Relaxed structures: NbMo3Se8

In NbMo3Se8, one Se atom in 16 (site 3 of 4) was replaced by S, Cl or Te. All runs used one cell of 24 atoms, in which the atoms and the lattice relaxed.

NbMo3Se8 (Pmm2), relaxed in r2SCAN+rVV10 (VASP):
{"group": "Pmm2", "cell": {"a": 3.353, "b": 12.943, "c": 5.806}, "sites": [["Mo", "1a", 0, 0, 0.8387], ["Mo", "1b", 0, 0.5, 0.167], ["Mo", "1d", 0.5, 0.5, 0.6671], ["Nb", "1c", 0.5, 0, 0.3263], ["Se", "2g", 0, 0.131, 0.1632], ["Se", "2g", 0, 0.373, 0.8337], ["Se", "2h", 0.5, 0.1268, 0.6699], ["Se", "2h", 0.5, 0.3731, 0.3336]]}

NbMo3Se8 (Pmm2), relaxed in rev-vdW-DF2 (CP2K):
{"group": "Pmm2", "cell": {"a": 3.371, "b": 13.053, "c": 5.836}, "sites": [["Mo", "1b", 0, 0.5, 0.6673], ["Mo", "1c", 0.5, 0, 0.8368], ["Mo", "1d", 0.5, 0.5, 0.1672], ["Nb", "1a", 0, 0, 0.328], ["Se", "2g", 0, 0.1284, 0.6698], ["Se", "2g", 0, 0.3719, 0.3339], ["Se", "2h", 0.5, 0.1318, 0.1627], ["Se", "2h", 0.5, 0.3719, 0.8339]]}

S substituting for Se (site 3 of 4) in NbMo3Se8 (Pmm2), 1 in 16, relaxed in PBE+D3(BJ) (VASP):
24
Lattice="-6.6166 0 0 3.3083 0 5.7328 0 12.5466 0.0001" pbc="T T T"
Mo -3.308 12.542 0.943
Mo 0 12.545 0.937
Se -3.308 4.636 0.958
Se 0 4.599 0.955
S 0 7.789 0.955
Se -3.308 7.954 0.955
Se -4.962 1.667 1.89
Se -1.654 1.667 1.89
Mo -4.981 6.294 1.9
Mo -1.635 6.294 1.9
Se -4.966 10.871 1.889
Se -1.65 10.871 1.889
Se -1.657 4.635 3.82
Se 1.657 4.635 3.82
Se -1.655 7.953 3.822
Se 1.655 7.953 3.822
Nb -1.659 12.542 3.841
Nb 1.659 12.542 3.841
Se -3.308 1.707 4.795
Se 0 1.702 4.797
Mo -3.308 6.293 4.799
Mo 0 6.292 4.778
Se -3.308 10.831 4.8
Se 0 10.84 4.797

S substituting for Se (site 3 of 4) in NbMo3Se8 (Pmm2), 1 in 16, relaxed in rev-vdW-DF2 (CP2K):
24
Lattice="-6.7187 0 0 3.3593 0.0013 5.8179 0 13.0213 0.0027" pbc="T T T"
Mo 0 13.016 0.95
Se 0 4.824 0.968
Se -3.359 4.865 0.971
S 0 8.04 0.967
Se -3.359 8.209 0.968
Mo -3.359 13.013 0.956
Se -5.039 1.673 1.921
Se -1.68 1.673 1.921
Mo -5.06 6.535 1.925
Mo -1.658 6.535 1.925
Se -5.043 11.333 1.923
Se -1.676 11.333 1.923
Se -1.682 4.866 3.876
Se 1.682 4.866 3.876
Se -1.68 8.209 3.876
Se 1.68 8.209 3.876
Nb -1.684 13.013 3.912
Nb 1.684 13.013 3.912
Mo 0 6.535 4.847
Se -3.359 1.722 4.869
Se 0 1.716 4.871
Mo -3.359 6.535 4.871
Se -3.359 11.286 4.877
Se 0 11.295 4.874

Cl substituting for Se (site 3 of 4) in NbMo3Se8 (Pmm2), 1 in 16, relaxed in PBE+D3(BJ) (VASP):
24
Lattice="-6.6126 0 0 3.3063 0.0004 5.7285 0 12.4678 0.0009" pbc="T T T"
Mo -3.306 0.001 0.948
Mo 0 0.001 0.947
Se -3.306 7.916 0.948
Se -3.306 4.566 0.973
Se 0 4.565 0.953
Cl 0 7.814 0.953
Se -4.959 1.674 1.889
Se -1.653 1.674 1.889
Mo -4.96 6.248 1.907
Mo -1.653 6.248 1.907
Se -4.961 10.796 1.889
Se -1.652 10.796 1.889
Nb -1.654 0.002 3.829
Nb 1.654 0.002 3.829
Se -1.67 4.568 3.809
Se 1.67 4.568 3.809
Se -1.648 7.913 3.821
Se 1.648 7.913 3.821
Se -3.306 1.703 4.797
Se 0 1.706 4.797
Mo -3.306 6.248 4.774
Mo 0 6.229 4.774
Se -3.306 10.765 4.8
Se 0 10.767 4.799

Cl substituting for Se (site 3 of 4) in NbMo3Se8 (Pmm2), 1 in 16, relaxed in rev-vdW-DF2 (CP2K):
24
Lattice="-6.723 0 0 3.3615 0.0002 5.8213 0 12.8832 0.0005" pbc="T T T"
Se -3.362 4.77 0.986
Se 0 4.777 0.967
Cl 0 8.047 0.967
Se -3.361 8.138 0.961
Mo -3.362 12.877 0.961
Mo 0 12.877 0.959
Se -5.042 1.675 1.922
Se -1.681 1.675 1.922
Mo -5.036 6.46 1.94
Mo -1.687 6.46 1.94
Se -5.044 11.195 1.922
Se -1.679 11.195 1.922
Se -1.697 4.772 3.869
Se 1.697 4.772 3.869
Se -1.676 8.136 3.881
Se 1.676 8.136 3.881
Nb -1.682 12.878 3.9
Nb 1.682 12.878 3.9
Mo 0 6.443 4.849
Mo -3.362 6.46 4.842
Se -3.361 1.711 4.875
Se 0 1.712 4.875
Se -3.362 11.16 4.878
Se 0 11.164 4.876

Te substituting for Se (site 3 of 4) in NbMo3Se8 (Pmm2), 1 in 16, relaxed in PBE+D3(BJ) (VASP):
24
Lattice="-6.6638 0 0 3.3319 -0.001 5.7718 0 12.6264 -0.0022" pbc="T T T"
Mo -3.332 0.019 0.935
Mo 0 0.012 0.948
Se -3.332 4.615 0.954
Se 0 4.654 0.962
Se -3.332 7.935 0.963
Te 0 8.147 0.963
Se -4.998 1.677 1.9
Se -1.666 1.677 1.9
Mo -4.976 6.271 1.937
Mo -1.688 6.271 1.937
Se -4.99 10.986 1.901
Se -1.673 10.986 1.901
Se -1.667 7.935 3.848
Se 1.667 7.935 3.848
Nb -1.657 0.018 3.869
Nb 1.657 0.018 3.869
Se -1.66 4.615 3.852
Se 1.66 4.615 3.852
Se -3.332 1.71 4.831
Se 0 1.721 4.829
Mo -3.332 6.271 4.786
Mo 0 6.279 4.81
Se 0 10.933 4.825
Se -3.332 10.951 4.82

Te substituting for Se (site 3 of 4) in NbMo3Se8 (Pmm2), 1 in 16, relaxed in r2SCAN+rVV10 (VASP):
24
Lattice="-6.7297 0 0 3.3648 -0.0005 5.8305 0 13.0474 -0.001" pbc="T T T"
Mo -3.365 0.027 0.906
Mo 0 0.021 0.987
Se -3.365 4.834 0.963
Se 0 4.876 0.971
Se -3.365 8.121 0.971
Te 0 8.341 0.972
Se -5.032 1.664 1.919
Se -1.698 1.664 1.919
Se -5.026 11.433 1.92
Se -1.704 11.433 1.92
Mo -5.025 6.476 1.956
Mo -1.705 6.476 1.956
Nb -1.624 0.025 3.921
Nb 1.624 0.025 3.921
Se -1.677 4.834 3.891
Se 1.677 4.834 3.891
Se -1.683 8.122 3.887
Se 1.683 8.122 3.887
Mo -3.365 6.477 4.834
Se -3.365 1.675 4.883
Se 0 1.753 4.873
Mo 0 6.481 4.858
Se 0 11.337 4.872
Se -3.365 11.42 4.877

Te substituting for Se (site 3 of 4) in NbMo3Se8 (Pmm2), 1 in 16, relaxed in rev-vdW-DF2 (CP2K):
24
Lattice="-6.773 0 0 3.3865 -0.003 5.8641 0 13.1455 -0.0065" pbc="T T T"
Mo -3.387 0.028 0.943
Mo 0 0.02 0.955
Se -3.387 4.852 0.969
Se 0 4.894 0.976
Se -3.387 8.196 0.978
Te 0 8.424 0.978
Se -5.08 1.693 1.93
Se -1.693 1.693 1.93
Se -5.072 11.503 1.925
Se -1.701 11.503 1.925
Mo -5.057 6.522 1.967
Mo -1.716 6.522 1.967
Nb -1.685 0.026 3.937
Nb 1.685 0.026 3.937
Se -1.688 4.851 3.912
Se 1.688 4.851 3.912
Se -1.693 8.194 3.909
Se 1.693 8.194 3.909
Se -3.387 1.732 4.907
Se 0 1.743 4.904
Mo -3.387 6.521 4.861
Mo 0 6.526 4.886
Se 0 11.444 4.896
Se -3.387 11.46 4.89
